Relaxed structures from a DFT study of Br on Se's site in InSe (R3m)

They can include metastable forms and reference structures, such as a clean host or a free molecule. Learned potentials proposed many of the starting structures, and made any amorphous part.

A periodic cell (BrIn64Se63, atomic moments summing to 0.5 μB), relaxed in r2SCAN+rVV10:
128
Lattice="-16.0767 0 0 -8.0384 -13.9229 0 -8.0384 -4.641 16.8348" pbc="T T T"
In -24.098 -13.919 2.737
In -20.085 -13.917 2.748
In -16.065 -13.923 2.76
In -12.041 -13.922 2.763
In -22.094 -10.442 2.754
In -18.073 -10.439 2.757
In -14.054 -10.44 2.76
In -10.03 -10.44 2.762
In -20.082 -6.957 2.76
In -16.064 -6.957 2.759
In -12.041 -6.952 2.761
In -8.027 -6.954 2.759
In -18.072 -3.476 2.755
In -14.054 -3.471 2.75
In -10.036 -3.477 2.755
In -6.017 -3.48 2.759
Se -20.084 -11.6 4.026
Se -16.065 -11.602 4.028
Se -12.043 -11.6 4.029
Se -8.021 -11.61 4.029
Se -18.073 -8.12 4.031
Se -14.053 -8.117 4.027
Se -10.033 -8.118 4.03
Se -6.017 -8.122 4.029
Se -16.061 -4.635 4.025
Se -12.048 -4.629 4.029
Se -8.028 -4.636 4.034
Se -4.003 -4.637 4.032
Se -14.057 -1.152 4.024
Se -10.044 -1.158 4.026
Se -6.016 -1.161 4.03
Se -1.984 -1.156 4.026
Se -12.09 -13.964 7.034
Se -10.024 -10.39 7.035
Se -20.14 -13.918 7.136
Se -16.132 -13.934 7.073
Se -22.122 -10.458 7.141
Se -18.101 -10.44 7.115
Se -14.089 -10.428 7.08
Se -20.104 -6.958 7.116
Se -16.085 -6.95 7.113
Se -8.04 -6.956 7.126
Se -12.074 -6.909 7.072
Se -18.08 -3.461 7.138
Se -10.068 -3.469 7.121
Se -6.034 -3.481 7.127
Se -14.097 -3.445 7.135
Br -24.183 -13.878 7.336
In -14.092 -12.771 8.326
In -12.061 -9.255 8.332
In -20.103 -16.24 8.413
In -16.088 -16.231 8.382
In -12.071 -16.212 8.395
In -18.091 -12.762 8.385
In -20.097 -9.272 8.393
In -16.079 -9.278 8.374
In -8.07 -9.279 8.399
In -18.096 -5.806 8.392
In -14.068 -5.795 8.381
In -10.062 -5.796 8.383
In -6.037 -5.796 8.397
In -22.013 -12.69 8.513
In -16.096 -2.43 8.509
In -10.763 -12.347 8.679
In -14.016 -12.773 11.114
In -12.023 -9.313 11.119
In -28.128 -16.222 11.184
In -20.076 -16.249 11.202
In -16.066 -16.235 11.171
In -18.054 -12.769 11.177
In -24.125 -9.293 11.189
In -20.08 -9.281 11.183
In -16.059 -9.285 11.16
In -22.095 -5.804 11.181
In -18.076 -5.811 11.182
In -14.043 -5.826 11.172
In -10.044 -5.81 11.173
In -24.092 -16.244 11.297
In -26.032 -12.816 11.283
In -22.084 -12.778 11.302
Se -16.043 -13.918 12.434
Se -14.043 -10.456 12.393
Se -18.067 -10.445 12.44
Se -16.063 -6.97 12.442
Se -12.041 -6.987 12.438
Se -8.029 -6.963 12.444
Se -10.026 -3.491 12.449
Se -6.022 -3.483 12.441
Se -20.041 -13.935 12.484
Se -12.065 -13.931 12.481
Se -22.092 -10.42 12.47
Se -10.043 -10.43 12.48
Se -20.085 -6.965 12.455
Se -18.099 -3.497 12.466
Se -14.028 -3.52 12.474
Se -24.021 -13.971 12.609
Se -28.123 -16.242 15.531
Se -24.104 -16.249 15.542
Se -20.084 -16.246 15.538
Se -16.068 -16.237 15.524
Se -26.115 -12.76 15.538
Se -22.091 -12.761 15.544
Se -18.075 -12.76 15.538
Se -14.057 -12.758 15.532
Se -24.103 -9.281 15.534
Se -20.083 -9.281 15.53
Se -16.065 -9.284 15.528
Se -12.049 -9.284 15.529
Se -22.092 -5.802 15.518
Se -18.073 -5.803 15.532
Se -14.055 -5.806 15.539
Se -10.041 -5.803 15.528
In -26.115 -15.082 16.805
In -22.092 -15.084 16.807
In -18.073 -15.081 16.806
In -14.057 -15.08 16.799
In -24.104 -11.597 16.807
In -20.081 -11.595 16.809
In -16.063 -11.599 16.806
In -12.05 -11.598 16.806
In -22.092 -8.116 16.797
In -18.072 -8.123 16.801
In -14.055 -8.127 16.805
In -10.04 -8.122 16.8
In -20.086 -4.64 16.795
In -16.065 -4.646 16.81
In -12.045 -4.643 16.808
In -8.024 -4.638 16.784

A periodic cell (BrIn24Se23, atomic moments summing to 0.6 μB), relaxed in r2SCAN+rVV10:
48
Lattice="-8.0384 2.3205 -8.4174 -2.0096 -8.1217 -8.4174 -10.048 1.1602 8.4174" pbc="T T T"
In -10.042 -5.793 -14.12
Se -10.045 -3.494 -12.816
Br -9.972 -5.756 -9.941
Se -6.019 -5.788 -9.738
Se -12.059 -2.347 -9.731
Se -8.037 -2.311 -9.739
In -10.059 -1.168 -8.454
In -16.082 -4.64 -8.443
In -12.104 -4.608 -8.392
In -7.922 -4.567 -8.4
In -4.016 -4.652 -5.671
In -16.073 -4.641 -5.662
In -14.062 -1.153 -5.671
In -10.06 -1.153 -5.669
In -6.038 -1.152 -5.676
In -12.117 -4.623 -5.601
In -8.056 -4.647 -5.62
Se -10.073 -5.828 -4.413
Se -6.027 -5.811 -4.397
Se -16.061 -2.318 -4.39
Se -12.049 -2.284 -4.36
Se -8.047 -2.312 -4.403
Se -4.052 -2.34 -4.394
Se -10.022 1.172 -4.412
Se -6.04 1.169 -4.408
Se -14.105 -5.84 -4.348
Se -14.011 1.14 -4.345
Se -12.058 -4.647 -1.33
Se -8.035 -4.64 -1.29
Se -10.033 -1.161 -1.29
Se -6.046 -1.151 -1.313
Se -2.032 -1.171 -1.316
Se -14.048 -1.147 -1.295
Se -16.075 2.33 -1.329
Se -12.051 2.318 -1.289
In -14.047 -3.477 -0.041
In -10.056 -3.493 -0.027
In -6.01 -3.468 -0.038
In -8.026 -0.06 0.026
In -16.069 0.019 -0.047
In -12.037 0.001 -0.011
In -4.034 0.007 -0.04
In -4.014 -0.007 2.749
In -10.044 -3.483 2.76
In -8.038 -0.078 2.82
In -12.081 -0.02 2.774
Se -10.092 -1.185 4.074
In -10.062 1.154 8.349

A periodic cell (BrIn24Se23, atomic moments summing to 0.6 μB), relaxed in r2SCAN+rVV10:
48
Lattice="-8.0384 2.3205 -8.4174 -2.0096 -8.1217 -8.4174 -10.048 1.1602 8.4174" pbc="T T T"
In -10.049 -5.794 -14.132
Se -10.039 -3.478 -12.852
Br -10.296 -5.894 -9.946
Se -6.019 -5.773 -9.776
Se -12.058 -2.315 -9.769
Se -8.031 -2.376 -9.747
In -16.114 -4.636 -8.491
In -10.02 -1.184 -8.493
In -8.04 -4.699 -8.401
In -12.208 -4.569 -8.432
In -4.051 -4.651 -5.678
In -16.074 -4.622 -5.702
In -10.034 -1.158 -5.711
In -6.066 -1.163 -5.677
In -14.066 -1.146 -5.717
In -12.024 -4.644 -5.64
In -7.861 -4.525 -5.595
Se -10.056 1.163 -4.467
Se -14.065 -5.787 -4.415
Se -9.966 -5.74 -4.429
Se -16.058 -2.303 -4.432
Se -12.055 -2.302 -4.439
Se -4.039 -2.32 -4.413
Se -14.056 1.167 -4.438
Se -6.02 1.184 -4.434
Se -5.948 -5.871 -4.305
Se -8.069 -2.193 -4.301
Se -12.05 -4.637 -1.344
Se -8.043 -4.63 -1.342
Se -14.068 -1.159 -1.314
Se -2.02 -1.17 -1.333
Se -10.061 -1.15 -1.328
Se -6.032 -1.121 -1.346
Se -16.091 2.312 -1.348
Se -12.092 2.31 -1.338
In -14.07 -3.485 -0.052
In -10.058 -3.481 -0.064
In -6.034 -3.457 -0.088
In -16.096 -0.017 -0.051
In -4.014 0.042 -0.076
In -8.043 -0.089 -0.008
In -12.069 -0.002 -0.032
In -10.043 -3.473 2.723
In -4.017 0.028 2.707
In -12.066 -0.002 2.755
In -8.036 0.05 2.783
Se -10.039 -1.159 4.015
In -10.053 1.161 8.336

A periodic cell (BrIn24Se23, charge +1), relaxed in HSE06:
48
Lattice="-8.0384 2.3205 -8.4174 -2.0096 -8.1217 -8.4174 -10.048 1.1602 8.4174" pbc="T T T"
In -10.041 -5.798 -14.114
Se -10.041 -3.488 -12.846
Se -6.031 -5.805 -9.732
Se -12.055 -2.321 -9.738
Se -8.04 -2.316 -9.735
Br -10.048 -5.795 -9.509
In -16.094 -4.646 -8.474
In -10.047 -1.153 -8.464
In -12.264 -4.532 -8.362
In -7.832 -4.517 -8.355
In -16.076 -4.64 -5.685
In -4.01 -4.642 -5.682
In -14.063 -1.161 -5.68
In -10.039 -1.156 -5.683
In -6.018 -1.149 -5.679
In -12.077 -4.63 -5.586
In -8.016 -4.628 -5.584
Se -14.086 -5.811 -4.396
Se -10.043 -5.799 -4.403
Se -6 -5.809 -4.398
Se -16.065 -2.322 -4.43
Se -12.046 -2.295 -4.404
Se -8.027 -2.291 -4.404
Se -4.018 -2.325 -4.423
Se -14.038 1.149 -4.405
Se -10.035 1.161 -4.434
Se -6.024 1.168 -4.43
Se -12.062 -4.65 -1.322
Se -8.043 -4.644 -1.311
Se -14.066 -1.159 -1.303
Se -10.057 -1.164 -1.312
Se -6.032 -1.154 -1.313
Se -2.027 -1.163 -1.311
Se -16.082 2.319 -1.321
Se -12.061 2.306 -1.323
In -14.05 -3.482 -0.053
In -10.063 -3.505 -0.051
In -6.035 -3.488 -0.055
In -16.069 0.016 -0.048
In -12.065 -0.006 -0.035
In -4.02 -0.001 -0.036
In -8.05 -0.236 0.065
In -10.045 -3.49 2.735
In -12.061 -0.002 2.749
In -4.009 0.005 2.743
In -8.043 -0.02 2.837
Se -10.068 -1.183 4.019
In -10.057 1.151 8.358

A periodic cell (BrIn24Se23, net moment 1 μB), relaxed in HSE06:
48
Lattice="-8.0384 2.3205 -8.4174 -2.0096 -8.1217 -8.4174 -10.048 1.1602 8.4174" pbc="T T T"
In -10.02 -5.801 -14.129
Se -10.02 -3.49 -12.85
Se -12.038 -2.26 -9.819
Se -6.061 -5.797 -9.703
Se -8.062 -2.347 -9.703
Br -10.102 -5.769 -9.479
In -16.1 -4.656 -8.54
In -10.082 -1.165 -8.458
In -7.932 -4.572 -8.338
In -12.771 -4.229 -8.184
In -16.012 -4.658 -5.758
In -3.988 -4.641 -5.684
In -14.008 -1.212 -5.741
In -10.045 -1.175 -5.671
In -6.017 -1.145 -5.689
In -11.953 -4.681 -5.576
In -8.015 -4.663 -5.558
Se -16.041 -2.34 -4.496
Se -5.995 1.179 -4.46
Se -14.061 -5.818 -4.401
Se -5.963 -5.811 -4.39
Se -12.03 -2.305 -4.376
Se -8.014 -2.304 -4.406
Se -4.004 -2.316 -4.444
Se -14.008 1.097 -4.394
Se -10.009 1.16 -4.439
Se -9.95 -5.874 -4.274
Se -16.129 2.298 -1.357
Se -12.096 2.283 -1.41
Se -12.075 -4.642 -1.332
Se -8.059 -4.62 -1.336
Se -14.079 -1.17 -1.3
Se -2.039 -1.158 -1.3
Se -10.041 -1.142 -1.294
Se -6.06 -1.093 -1.312
In -14.067 -3.485 -0.051
In -10.07 -3.49 -0.067
In -6.023 -3.469 -0.104
In -16.088 0.009 -0.056
In -12.073 0.03 -0.063
In -4.033 0.001 -0.023
In -8.056 -0.132 0.077
In -10.033 -3.494 2.714
In -12.045 0.018 2.724
In -4.006 -0.008 2.762
In -7.992 -0.032 2.858
Se -10.058 -1.186 3.998
In -10.063 1.155 8.345

A periodic cell (BrIn24Se23, charge -1), relaxed in HSE06:
48
Lattice="-8.0384 2.3205 -8.4174 -2.0096 -8.1217 -8.4174 -10.048 1.1602 8.4174" pbc="T T T"
In -10.032 -5.82 -14.132
Se -10.04 -3.509 -12.847
Se -8.05 -2.22 -9.775
Se -12.038 -2.309 -9.746
Se -6.319 -5.669 -9.633
In -15.881 -4.684 -8.503
In -4.188 -4.646 -8.463
In -10.061 -1.084 -8.526
In -11.526 -4.527 -8.361
In -8.566 -4.471 -8.395
In -14.024 -1.247 -8.427
In -15.991 -4.655 -5.729
In -4.046 -4.678 -5.67
In -18.062 -1.2 -5.658
In -14.033 -1.165 -5.651
In -10.045 -1.202 -5.738
In -6.038 -1.187 -5.696
In -12.104 -4.637 -5.62
In -7.92 -4.586 -5.65
Se -10.082 1.148 -4.548
Se -14.076 1.191 -4.466
Se -5.962 1.166 -4.522
Se -10.008 -5.78 -4.397
Se -16.039 -2.35 -4.422
Se -12.025 -2.275 -4.367
Se -4.026 -2.35 -4.422
Se -8.043 -2.23 -4.36
Se -14.095 -5.839 -4.329
Se -5.971 -5.843 -4.312
Br -8.055 1.668 -1.875
Se -8.025 -4.665 -1.284
Se -12.158 -4.637 -1.288
Se -10.104 -1.307 -1.27
Se -5.988 -1.272 -1.293
Se -14.05 -1.14 -1.261
Se -2.045 -1.062 -1.301
Se -15.987 2.356 -1.287
Se -11.737 2.357 -1.185
In -8.046 -0.225 -0.068
In -16.095 0.01 -0.057
In -4.097 0.11 -0.075
In -10.097 -3.603 -0.016
In -12.012 0.02 -0.016
In -8.033 0.092 2.721
In -4.04 0.056 2.697
In -12.066 0.001 2.768
Se -10.007 -1.166 3.955
In -10.017 1.161 8.345

A periodic cell (BrIn24Se23, charge +1), relaxed in DD-RSH-CAM:
48
Lattice="-8.0384 2.3205 -8.4174 -2.0096 -8.1217 -8.4174 -10.048 1.1602 8.4174" pbc="T T T"
In -10.04 -5.798 -14.104
Se -10.041 -3.488 -12.835
Se -6.031 -5.805 -9.743
Se -12.055 -2.32 -9.749
Se -8.04 -2.316 -9.746
Br -10.048 -5.795 -9.519
In -16.094 -4.646 -8.483
In -10.047 -1.153 -8.473
In -12.264 -4.532 -8.372
In -7.832 -4.516 -8.365
In -16.076 -4.64 -5.675
In -4.01 -4.642 -5.672
In -14.063 -1.161 -5.671
In -10.039 -1.156 -5.673
In -6.018 -1.149 -5.67
In -12.076 -4.631 -5.577
In -8.016 -4.628 -5.575
Se -14.086 -5.811 -4.385
Se -10.043 -5.799 -4.392
Se -6 -5.809 -4.387
Se -16.065 -2.322 -4.419
Se -12.046 -2.295 -4.393
Se -8.027 -2.291 -4.393
Se -4.018 -2.325 -4.412
Se -14.038 1.149 -4.395
Se -10.035 1.161 -4.423
Se -6.024 1.168 -4.419
Se -12.062 -4.649 -1.333
Se -8.044 -4.644 -1.321
Se -14.066 -1.158 -1.314
Se -10.057 -1.164 -1.323
Se -6.032 -1.154 -1.324
Se -2.027 -1.163 -1.322
Se -16.082 2.32 -1.332
Se -12.061 2.306 -1.333
In -14.05 -3.482 -0.063
In -10.063 -3.505 -0.061
In -6.035 -3.488 -0.065
In -16.069 0.016 -0.057
In -12.065 -0.006 -0.044
In -4.02 -0.001 -0.045
In -8.05 -0.236 0.056
In -10.045 -3.49 2.745
In -12.061 -0.003 2.758
In -8.043 -0.02 2.847
In -4.009 0.005 2.752
Se -10.068 -1.183 4.03
In -10.057 1.151 8.349

A periodic cell (BrIn24Se23, net moment 1 μB), relaxed in DD-RSH-CAM:
48
Lattice="-8.0384 2.3205 -8.4174 -2.0096 -8.1217 -8.4174 -10.048 1.1602 8.4174" pbc="T T T"
In -10.02 -5.801 -14.12
Se -10.02 -3.49 -12.84
Se -12.039 -2.265 -9.827
Se -6.064 -5.797 -9.713
Se -8.063 -2.349 -9.714
Br -10.102 -5.768 -9.489
In -16.099 -4.655 -8.549
In -10.082 -1.167 -8.466
In -7.937 -4.573 -8.348
In -12.762 -4.235 -8.191
In -16.011 -4.658 -5.75
In -3.988 -4.641 -5.675
In -14.009 -1.212 -5.733
In -10.044 -1.175 -5.662
In -6.017 -1.145 -5.68
In -11.954 -4.68 -5.565
In -8.015 -4.663 -5.55
Se -16.041 -2.34 -4.487
Se -14.06 -5.818 -4.392
Se -5.963 -5.811 -4.381
Se -12.03 -2.305 -4.367
Se -8.014 -2.304 -4.397
Se -4.004 -2.316 -4.435
Se -14.008 1.096 -4.384
Se -10.008 1.16 -4.429
Se -5.995 1.18 -4.45
Se -9.952 -5.873 -4.266
Se -16.128 2.298 -1.367
Se -12.093 2.286 -1.419
Se -12.076 -4.642 -1.342
Se -8.06 -4.619 -1.346
Se -14.079 -1.169 -1.309
Se -2.039 -1.159 -1.309
Se -10.041 -1.14 -1.304
Se -6.062 -1.092 -1.322
In -14.068 -3.485 -0.06
In -10.071 -3.489 -0.076
In -6.023 -3.469 -0.113
In -16.089 0.009 -0.065
In -12.072 0.032 -0.072
In -4.034 0.001 -0.032
In -8.056 -0.127 0.068
In -10.033 -3.494 2.723
In -12.044 0.017 2.733
In -4.006 -0.008 2.771
In -7.992 -0.033 2.867
Se -10.058 -1.187 4.008
In -10.063 1.155 8.336

A periodic cell (BrIn24Se23, charge -1), relaxed in DD-RSH-CAM:
48
Lattice="-8.0384 2.3205 -8.4174 -2.0096 -8.1217 -8.4174 -10.048 1.1602 8.4174" pbc="T T T"
In -10.031 -5.82 -14.124
Se -10.041 -3.51 -12.838
Se -12.039 -2.311 -9.755
Se -8.049 -2.222 -9.784
Se -6.317 -5.671 -9.647
In -15.881 -4.684 -8.513
In -4.189 -4.645 -8.472
In -10.062 -1.084 -8.536
In -11.534 -4.531 -8.37
In -8.556 -4.475 -8.403
In -14.024 -1.247 -8.436
In -15.99 -4.656 -5.721
In -4.047 -4.679 -5.661
In -10.045 -1.204 -5.729
In -6.038 -1.188 -5.687
In -12.107 -4.637 -5.611
In -7.917 -4.586 -5.641
In -18.062 -1.2 -5.649
In -14.032 -1.166 -5.642
Se -10.082 1.147 -4.54
Se -14.076 1.191 -4.456
Se -5.961 1.166 -4.513
Se -10.007 -5.776 -4.391
Se -16.038 -2.35 -4.413
Se -4.025 -2.35 -4.413
Se -12.025 -2.276 -4.356
Se -8.044 -2.231 -4.35
Se -14.096 -5.839 -4.317
Se -5.971 -5.844 -4.3
Br -8.054 1.675 -1.879
Se -8.026 -4.665 -1.294
Se -12.159 -4.636 -1.297
Se -10.103 -1.306 -1.279
Se -5.99 -1.271 -1.302
Se -14.05 -1.139 -1.271
Se -2.045 -1.062 -1.31
Se -15.987 2.357 -1.297
Se -11.739 2.354 -1.198
In -8.046 -0.221 -0.078
In -16.095 0.01 -0.066
In -4.097 0.11 -0.084
In -10.098 -3.603 -0.024
In -12.013 0.02 -0.025
In -8.033 0.092 2.731
In -4.041 0.057 2.705
In -12.066 0.002 2.777
Se -10.008 -1.166 3.964
In -10.017 1.162 8.336
